Relaxed structures: HgSbSe2

In HgSbSe2, every Sb atom was replaced by P or As. Each began in the structure of HgSbSe2, and the atoms and the lattice relaxed within its symmetry.

HgAsSe2 (R-3m), held on the lattice of HgSbSe2, relaxed in PBE (VASP):
{"group": "R-3m", "cell": {"a": 4.185, "c": 21.011}, "sites": [["As", "3a", 0, 0, 0], ["Hg", "3b", 0, 0, 0.5], ["Se", "6c", 0, 0, 0.2628]]}
